LuDyNi12P7 (P-6)

The starting structure is that of Lu2Fe12P7 (P-6), with the Lu on one of its sites replaced by Dy, and Fe replaced by Ni.

Method
VASP relaxed the atoms and the lattice in PBE, with PBE PAW potentials (P, Ni_pv, Dy_3, Lu_3), a 520 eV cutoff, Gaussian smearing of 0.1 eV and 4×4×7 k-points along the computed cell's own vectors. The spins are collinear and spin–orbit coupling is left out, so no moment has an orbital part. An atom's moment is the part within a sphere round it, so the atoms' moments needn't add up to the cell's.

Computing times, on virtual CPUs of a shared server
Method | k-points | Work | Runs | Total CPU time
PBE (VASP) | 4×4×7 | 1 cell of 21 atoms, relaxed | 5 | 6.1 h
A total includes any relaxation, mostly from another method's geometry, and further runs for band edges, spin states, other properties or references, whose cells and meshes can differ.

The 4f electrons of Dy are frozen in the core, as in Dy³⁺, so no computed moment includes theirs. By Hund's rules the free ion has 10 μB, from spin and orbit together, and a crystal's field can lower that. The PBE formation energy is against the pure elements, each relaxed by the same method, and has no fitted corrections. In a test on known compounds, such values lay typically 0.05 eV per atom from measured enthalpies, and over 0.18 in one case of ten. It doesn't show whether the crystal is stable against other compounds.

Structure
The crystal is hexagonal (P-6). Its 21-atom cell in extended XYZ format, in Å:
21
Lattice="9.0105 0 0 -4.5052 7.8033 0 0 0 3.6665" pbc="T T T"
P 2.165 4.884 0
P -0.807 7.237 0
P -1.358 3.486 0
P 5.331 5.781 1.833
P 1.339 1.727 1.833
P 6.846 0.296 1.833
P 4.505 2.601 0
Ni 0.854 3.068 0
Ni 1.422 7.009 0
Ni -2.275 5.53 0
Ni 4.378 4.75 0
Ni 2.707 1.417 0
Ni 6.43 1.636 0
Ni 3.029 5.974 1.833
Ni -2.183 7.44 1.833
Ni -0.846 2.193 1.833
Ni 2.972 3.345 1.833
Ni 4.628 0.901 1.833
Ni 5.916 3.557 1.833
Dy 0 5.202 1.833
Lu 0 0 0

Spin moments in μB, without the 4f electrons of Dy, in the same order of atoms:
PBE: 0.00 0.00 0.00 0.00 0.00 0.00 0.00 0.00 0.00 0.00 0.00 0.00 0.00 0.00 0.00 0.00 0.00 0.00 0.00 0.00 0.00

Results
Net spin moment of the 21-atom cell, without the 4f electrons of Dy: PBE gives 0.00 μB
Formation energy: PBE gives −0.778 eV/atom
Volume: PBE gives 12.28 Å³ per atom

In PBE the state given has no atom with a moment of 0.1 μB or more, and no gap or one of under 0.1 eV. Its spins started with sizes of 1.5 μB on Ni. The crystal was first relaxed from a start with parallel spins, and two other patterns of signs were then tried at that geometry. Both ended with much the same moments as the first. An order that wasn't tried may lie lower. The relaxation kept the symmetry of the atoms and their starting spins. Any distortions of under 0.02 Å were then averaged out.